Relaxed structures: MgSiO3

In MgSiO3, one Mg atom in 8 was replaced by Ge, W or Pt. All runs used one cell of 40 atoms, in which the atoms and the lattice relaxed.

Ge substituting for Mg in MgSiO3 (Pnma), 1 in 8, relaxed in HSE06:
40
Lattice="-4.9506 0 -4.8174 4.9434 0 -4.81 0 -6.9255 0" pbc="T T T"
O 0.163 -1.731 -9.152
O -1.075 -6.639 -8.247
O -1.075 -3.749 -8.247
Ge 0.16 -5.194 -7.232
Mg -0.28 -1.731 -7.153
O -2.614 -5.194 -6.752
O 2.423 -5.194 -6.726
O 1.009 -3.098 -6.249
O 1.009 -0.365 -6.249
O -1.458 -3.098 -5.788
O 3.486 -3.086 -5.78
O -1.458 -0.364 -5.788
O 3.486 -0.376 -5.78
O -0.197 -5.194 -5.165
Mg -2.734 -1.731 -4.858
Mg 2.219 -1.731 -4.884
Si -0.007 -3.444 -4.782
Si -0.007 -0.019 -4.782
Mg -2.238 -5.194 -4.749
Mg 2.748 -5.194 -4.739
O 0.163 -1.731 -4.319
O -3.432 -6.625 -3.905
O 1.458 -6.564 -3.856
O -3.432 -3.763 -3.905
O 1.458 -3.825 -3.856
O -0.994 -6.599 -3.346
O -0.994 -3.789 -3.346
O -2.315 -1.731 -2.881
O 2.604 -1.731 -2.885
Mg 0.247 -5.194 -2.477
Si -2.463 -3.459 -2.41
Si 2.445 -3.442 -2.415
Si -2.463 -0.004 -2.41
Si 2.445 -0.02 -2.415
Mg -0.293 -1.731 -2.332
O 0.997 -3.102 -1.465
O 0.997 -0.36 -1.465
O -0.137 -5.194 -0.467
Si 0.009 -3.447 -0.018
Si 0.009 -0.015 -0.018

Ge substituting for Mg in MgSiO3 (Pnma), 1 in 8, relaxed in PBEsol:
40
Lattice="-4.9687 0 -4.837 4.9631 0 -4.8313 0 -6.9523 0" pbc="T T T"
O 0.168 -1.738 -9.187
O -1.075 -6.662 -8.278
O -1.075 -3.766 -8.278
Ge 0.178 -5.214 -7.269
Mg -0.281 -1.738 -7.186
O -2.628 -5.214 -6.777
O 2.432 -5.214 -6.75
O 1.011 -3.108 -6.282
O 1.011 -0.369 -6.282
O -1.466 -3.109 -5.807
O 3.496 -3.097 -5.801
O -1.466 -0.367 -5.807
O 3.496 -0.38 -5.801
O -0.198 -5.214 -5.19
Mg -2.744 -1.738 -4.881
Mg 2.227 -1.738 -4.9
Mg -2.243 -5.214 -4.771
Mg 2.759 -5.214 -4.757
Si -0.007 -3.458 -4.805
Si -0.007 -0.018 -4.805
O 0.167 -1.738 -4.336
O -3.443 -6.646 -3.924
O 1.467 -6.587 -3.877
O -3.443 -3.782 -3.924
O 1.467 -3.841 -3.877
O -0.996 -6.622 -3.357
O -0.996 -3.807 -3.357
O -2.322 -1.738 -2.897
O 2.619 -1.738 -2.898
Mg 0.249 -5.214 -2.487
Si -2.473 -3.471 -2.419
Si 2.456 -3.458 -2.424
Si -2.473 -0.005 -2.419
Si 2.456 -0.018 -2.424
Mg -0.293 -1.738 -2.344
O 0.998 -3.112 -1.474
O 0.998 -0.364 -1.474
O -0.142 -5.214 -0.472
Si 0.008 -3.462 -0.018
Si 0.008 -0.014 -0.018

Ge substituting for Mg in MgSiO3 (Pnma), 1 in 8, relaxed in r2SCAN:
40
Lattice="-4.9605 0 -4.8227 4.9557 0 -4.8178 0 -6.9382 0" pbc="T T T"
O 0.165 -1.735 -9.16
O -1.074 -6.647 -8.254
O -1.074 -3.76 -8.254
Ge 0.151 -5.204 -7.237
Mg -0.283 -1.735 -7.162
O -2.621 -5.204 -6.755
O 2.432 -5.204 -6.733
O 1.014 -3.098 -6.259
O 1.014 -0.371 -6.259
O -1.46 -3.1 -5.794
O 3.495 -3.092 -5.786
O -1.46 -0.369 -5.794
O 3.495 -0.377 -5.786
O -0.199 -5.204 -5.18
Mg -2.743 -1.735 -4.862
Mg 2.22 -1.735 -4.896
Mg -2.238 -5.204 -4.751
Si -0.006 -3.448 -4.788
Si -0.006 -0.021 -4.788
Mg 2.759 -5.204 -4.746
O 0.166 -1.735 -4.32
O -3.434 -6.641 -3.916
O 1.463 -6.573 -3.864
O -3.434 -3.766 -3.916
O 1.463 -3.835 -3.864
O -0.993 -6.608 -3.35
O -0.993 -3.8 -3.35
O -2.316 -1.735 -2.885
O 2.613 -1.735 -2.895
Mg 0.253 -5.204 -2.48
Si -2.469 -3.467 -2.413
Si 2.45 -3.447 -2.418
Si -2.469 -0.002 -2.413
Si 2.45 -0.022 -2.418
Mg -0.298 -1.735 -2.333
O 0.998 -3.105 -1.471
O 0.998 -0.364 -1.471
O -0.137 -5.204 -0.47
Si 0.011 -3.454 -0.018
Si 0.011 -0.015 -0.018

Ge substituting for Mg in MgSiO3 (Pnma), 1 in 8, relaxed in r2SCAN+D3(BJ):
40
Lattice="-4.9459 0 -4.8058 4.942 0 -4.8018 0 -6.9147 0" pbc="T T T"
O 0.166 -1.729 -9.127
O -1.069 -6.624 -8.224
O -1.069 -3.748 -8.224
Ge 0.153 -5.186 -7.214
Mg -0.284 -1.729 -7.138
O -2.612 -5.186 -6.73
O 2.427 -5.186 -6.709
O 1.01 -3.086 -6.239
O 1.01 -0.371 -6.239
O -1.457 -3.088 -5.773
O 3.483 -3.081 -5.764
O -1.457 -0.369 -5.773
O 3.483 -0.377 -5.764
O -0.197 -5.186 -5.164
Mg 2.212 -1.729 -4.88
Si -0.005 -3.436 -4.772
Mg -2.737 -1.729 -4.847
Si -0.005 -0.021 -4.772
Mg -2.228 -5.186 -4.732
Mg 2.754 -5.186 -4.73
O 0.166 -1.729 -4.303
O -3.422 -6.618 -3.904
O 1.461 -6.549 -3.853
O -3.422 -3.754 -3.904
O 1.461 -3.823 -3.853
O -0.989 -6.584 -3.337
O -0.989 -3.788 -3.337
O -2.309 -1.729 -2.877
O 2.605 -1.729 -2.887
Mg 0.255 -5.186 -2.472
Si -2.462 -3.455 -2.404
Si 2.443 -3.436 -2.41
Si -2.462 -0.002 -2.404
Si 2.443 -0.022 -2.41
Mg -0.3 -1.729 -2.324
O 0.994 -3.093 -1.468
O 0.994 -0.364 -1.468
O -0.136 -5.186 -0.47
Si 0.011 -3.443 -0.018
Si 0.011 -0.015 -0.018

W substituting for Mg in MgSiO3 (Pnma), 1 in 8, spin-polarized, relaxed in HSE06 (doubtful: the cells may differ in a second way, such as a distortion that only some of them made, so their differences needn't come from the stated change):
40
Lattice="-4.9945 0.0026 -4.8563 4.9796 -0.006 -4.8411 0.006 -6.9974 -0.0024" pbc="T T T"
Si -0.052 -6.994 -9.648
O 0.189 -1.723 -9.205
O -1.094 -6.667 -8.269
O -0.978 -3.832 -8.256
Si -2.487 -6.979 -7.272
W 0.805 -4.712 -7.335
Mg -0.334 -1.69 -7.244
Si 2.471 -0.096 -7.16
O -2.695 -5.229 -6.836
O 2.423 -5.571 -6.509
O 0.754 -3.033 -6.18
O 1.015 -0.542 -6.217
O -1.628 -3.165 -5.787
O 3.448 -3.169 -5.79
O 3.577 -0.579 -5.829
O -1.498 -0.342 -5.806
O -0.116 -5.254 -5.381
Mg -2.823 -1.765 -4.958
Mg -2.221 -5.312 -4.86
Mg 2.14 -1.795 -4.856
Si -0.013 -0.018 -4.863
Si -0.09 -3.451 -4.799
Mg 2.774 -5.258 -4.617
O -3.577 -3.89 -4.27
O 0.064 -1.758 -4.275
O 1.494 -3.83 -3.903
O 1.438 -6.662 -3.85
O -3.572 -6.524 -3.751
O -1.023 -6.652 -3.397
O -1.023 -3.946 -3.422
O -2.336 -1.76 -2.955
O 2.631 -1.754 -2.885
Mg 0.26 -5.323 -2.496
Si 2.435 -3.489 -2.412
Si -2.26 -3.368 -2.444
Mg -0.165 -1.513 -2.35
O 0.867 -3.109 -1.607
O 1.082 -0.32 -1.387
O -0.248 -5.31 -0.538
Si -0.038 -3.517 -0.134

W substituting for Mg in MgSiO3 (Pnma), 1 in 8, spin-polarized, relaxed in r2SCAN (doubtful: the cells may differ in a second way, such as a distortion that only some of them made, so their differences needn't come from the stated change):
40
Lattice="-5.0054 0.0031 -4.8644 4.989 -0.0081 -4.8477 0.0078 -7.012 -0.0036" pbc="T T T"
Si -0.054 -7.01 -9.663
O 0.188 -1.729 -9.215
O -1.092 -6.68 -8.279
O -0.981 -3.84 -8.269
Si -2.489 -6.993 -7.286
W 0.81 -4.722 -7.346
Mg -0.341 -1.696 -7.254
Si 2.473 -0.101 -7.171
O -2.7 -5.239 -6.844
O 2.427 -5.589 -6.516
O 0.751 -3.037 -6.188
O 1.014 -0.547 -6.231
O -1.633 -3.167 -5.795
O 3.451 -3.18 -5.796
O 3.58 -0.588 -5.835
O -1.502 -0.345 -5.811
O -0.118 -5.264 -5.39
Mg -2.833 -1.765 -4.965
Mg -2.22 -5.324 -4.866
Mg 2.141 -1.804 -4.864
Si -0.011 -0.019 -4.872
Si -0.091 -3.457 -4.805
Mg 2.784 -5.264 -4.624
O -3.584 -3.901 -4.287
O 0.067 -1.763 -4.279
O 1.447 -6.673 -3.862
O 1.497 -3.841 -3.91
O -3.572 -6.541 -3.764
O -1.019 -6.666 -3.398
O -1.025 -3.956 -3.427
O -2.338 -1.766 -2.962
O 2.637 -1.758 -2.892
Mg 0.267 -5.331 -2.504
Si -2.261 -3.376 -2.45
Si 2.441 -3.496 -2.413
Mg -0.17 -1.512 -2.354
O 0.865 -3.114 -1.613
O 1.084 -0.324 -1.392
O -0.25 -5.323 -0.544
Si -0.039 -3.523 -0.136

W substituting for Mg in MgSiO3 (Pnma), 1 in 8, spin-polarized, relaxed in r2SCAN+D3(BJ) (doubtful: the cells may differ in a second way, such as a distortion that only some of them made, so their differences needn't come from the stated change):
40
Lattice="-4.9882 0.0067 -4.8491 4.9707 -0.0104 -4.8311 0.0119 -6.9846 -0.0027" pbc="T T T"
Si -0.048 -6.981 -9.632
O 0.185 -1.726 -9.184
O -1.079 -6.65 -8.246
O -0.981 -3.825 -8.242
Si -2.478 -6.964 -7.26
W 0.799 -4.71 -7.324
Mg -0.342 -1.688 -7.228
Si 2.465 -0.099 -7.149
O -2.687 -5.216 -6.818
O 2.426 -5.561 -6.494
O 0.758 -3.022 -6.17
O 1.007 -0.54 -6.214
O 3.437 -3.168 -5.775
O -1.62 -3.149 -5.778
O 3.563 -0.585 -5.81
O -1.501 -0.343 -5.788
O -0.118 -5.243 -5.372
Mg -2.822 -1.757 -4.947
Si -0.011 -0.019 -4.854
Mg -2.207 -5.304 -4.847
Si -0.088 -3.445 -4.79
Mg 2.133 -1.796 -4.85
Mg 2.781 -5.244 -4.607
O -3.563 -3.88 -4.273
O 0.068 -1.755 -4.264
O 1.448 -6.646 -3.851
O 1.491 -3.83 -3.898
O -3.552 -6.517 -3.756
O -1.011 -6.639 -3.382
O -1.022 -3.943 -3.415
O -2.33 -1.759 -2.953
O 2.628 -1.751 -2.885
Mg 0.271 -5.305 -2.495
Si 2.436 -3.483 -2.406
Si -2.261 -3.367 -2.441
Mg -0.178 -1.513 -2.345
O 0.864 -3.102 -1.61
O 1.075 -0.325 -1.389
O -0.243 -5.3 -0.541
Si -0.036 -3.506 -0.135

Pt substituting for Mg in MgSiO3 (Pnma), 1 in 8, spin-polarized, relaxed in HSE06:
40
Lattice="-4.949 -0.0154 -4.8105 4.9623 0.0051 -4.8243 -0.0144 -6.9211 -0.0074" pbc="T T T"
O 0.17 -1.72 -9.154
O -1.135 -6.613 -8.289
O -0.99 -3.799 -8.202
Pt 0.179 -5.379 -7.234
Si 2.479 -3.445 -7.233
Mg -0.275 -1.775 -7.163
O -2.675 -5.208 -6.753
O 2.407 -5.162 -6.738
O 1.017 -0.351 -6.277
O 1.059 -3.03 -6.231
O -1.447 -3.097 -5.796
O 3.515 -3.077 -5.777
O -1.468 -0.381 -5.784
O 3.49 -0.367 -5.803
O -0.229 -5.172 -5.182
Mg -2.744 -1.773 -4.866
Mg 2.227 -1.742 -4.896
Mg -2.248 -5.177 -4.77
Mg 2.751 -5.19 -4.751
Si -4.932 -3.473 -4.819
Si 0.004 -3.434 -4.807
Si -0.024 -0.021 -4.778
O 0.162 -1.72 -4.324
O -3.458 -6.598 -3.932
O 1.424 -6.557 -3.878
O 1.485 -3.815 -3.874
O -3.4 -3.725 -3.932
O -1.023 -6.564 -3.361
O -0.977 -3.763 -3.338
O -2.308 -1.715 -2.889
O 2.625 -1.736 -2.906
Mg 0.244 -5.17 -2.496
Si 2.466 -3.455 -2.417
Si -2.448 -0.008 -2.419
Si 2.431 -0.018 -2.419
Mg -0.291 -1.781 -2.34
O 1.01 -3.095 -1.468
O 0.986 -0.38 -1.484
O -0.159 -5.195 -0.501
Si 0 -0.013 -0.052

Pt substituting for Mg in MgSiO3 (Pnma), 1 in 8, spin-polarized, relaxed in PBEsol:
40
Lattice="-4.9676 -0.0158 -4.831 4.9812 0.0055 -4.8451 -0.015 -6.9485 -0.0075" pbc="T T T"
O 0.171 -1.724 -9.189
O -1.145 -6.629 -8.327
O -0.985 -3.824 -8.23
Pt 0.193 -5.417 -7.267
Si 2.48 -3.457 -7.264
Mg -0.277 -1.783 -7.196
O -2.69 -5.23 -6.776
O 2.404 -5.182 -6.761
O 1.064 -3.029 -6.256
O 1.018 -0.364 -6.306
O -1.453 -3.108 -5.818
O 3.526 -3.089 -5.797
O -1.477 -0.387 -5.803
O 3.498 -0.368 -5.825
O -0.228 -5.191 -5.21
Mg -2.757 -1.783 -4.89
Mg 2.238 -1.748 -4.911
Mg -2.252 -5.192 -4.789
Mg 2.76 -5.209 -4.769
Si -4.95 -3.493 -4.838
Si 0.006 -3.446 -4.832
Si -0.025 -0.021 -4.8
O 0.164 -1.726 -4.336
O -3.468 -6.621 -3.957
O -3.408 -3.735 -3.956
O 1.43 -6.58 -3.897
O 1.495 -3.832 -3.893
O -1.029 -6.581 -3.374
O -0.982 -3.783 -3.35
O -2.315 -1.72 -2.906
O 2.642 -1.744 -2.92
Mg 0.247 -5.189 -2.51
Si 2.478 -3.473 -2.424
Si -2.46 -0.008 -2.43
Si 2.441 -0.015 -2.425
Mg -0.293 -1.791 -2.348
O 1.013 -3.106 -1.476
O 0.986 -0.386 -1.495
O -0.165 -5.216 -0.513
Si -0.002 -0.009 -0.053

Pt substituting for Mg in MgSiO3 (Pnma), 1 in 8, spin-polarized, relaxed in r2SCAN:
40
Lattice="-4.9603 -0.0147 -4.8195 4.9738 0.0052 -4.8334 -0.014 -6.9339 -0.0068" pbc="T T T"
O 0.173 -1.721 -9.169
O -1.139 -6.624 -8.306
O -0.994 -3.802 -8.22
Pt 0.179 -5.385 -7.247
Si 2.483 -3.451 -7.247
Mg -0.279 -1.777 -7.177
O -2.682 -5.217 -6.762
O 2.413 -5.171 -6.747
O 1.02 -0.358 -6.29
O 1.06 -3.033 -6.244
O -1.451 -3.101 -5.805
O 3.522 -3.08 -5.786
O -1.47 -0.383 -5.793
O 3.498 -0.369 -5.812
O -0.229 -5.181 -5.185
Mg -2.754 -1.774 -4.875
Mg 2.229 -1.743 -4.906
Mg -2.249 -5.185 -4.777
Mg 2.761 -5.199 -4.759
Si -4.944 -3.478 -4.83
Si 0.004 -3.44 -4.815
Si -0.024 -0.022 -4.784
O 0.164 -1.723 -4.328
O -3.46 -6.612 -3.945
O 1.429 -6.567 -3.886
O 1.489 -3.823 -3.882
O -3.406 -3.733 -3.942
O -1.023 -6.576 -3.363
O -0.979 -3.771 -3.341
O -2.312 -1.718 -2.897
O 2.633 -1.739 -2.914
Mg 0.249 -5.179 -2.501
Si 2.47 -3.461 -2.421
Si -2.454 -0.009 -2.424
Si 2.437 -0.018 -2.423
Mg -0.296 -1.784 -2.344
O 1.011 -3.098 -1.473
O 0.988 -0.383 -1.49
O -0.16 -5.204 -0.505
Si 0.001 -0.013 -0.054

Pt substituting for Mg in MgSiO3 (Pnma), 1 in 8, spin-polarized, relaxed in r2SCAN+D3(BJ):
40
Lattice="-4.9467 -0.0147 -4.8031 4.9594 0.0053 -4.8162 -0.0141 -6.9099 -0.0068" pbc="T T T"
O 0.172 -1.717 -9.135
O -1.134 -6.603 -8.277
O -0.993 -3.789 -8.191
Pt 0.177 -5.361 -7.222
Si 2.476 -3.439 -7.221
Mg -0.281 -1.769 -7.151
O -2.674 -5.199 -6.737
O 2.409 -5.155 -6.722
O 1.016 -0.359 -6.267
O 1.054 -3.023 -6.224
O -1.449 -3.09 -5.783
O 3.509 -3.069 -5.764
O -1.467 -0.383 -5.772
O 3.487 -0.37 -5.791
O -0.228 -5.164 -5.167
Mg -2.748 -1.766 -4.86
Mg 2.219 -1.736 -4.889
Mg -2.24 -5.167 -4.759
Si -4.93 -3.466 -4.814
Si 0.003 -3.427 -4.798
Si -0.022 -0.022 -4.769
Mg 2.755 -5.18 -4.741
O 0.163 -1.717 -4.311
O -3.449 -6.589 -3.933
O 1.428 -6.543 -3.874
O 1.486 -3.812 -3.87
O -3.396 -3.722 -3.93
O -1.018 -6.553 -3.35
O -0.976 -3.76 -3.329
O -2.307 -1.713 -2.89
O 2.624 -1.733 -2.905
Mg 0.25 -5.162 -2.494
Si 2.462 -3.448 -2.412
Si -2.448 -0.008 -2.416
Si 2.43 -0.018 -2.415
Mg -0.299 -1.775 -2.334
O 1.005 -3.086 -1.47
O 0.984 -0.383 -1.486
O -0.159 -5.186 -0.504
Si 0.001 -0.013 -0.053
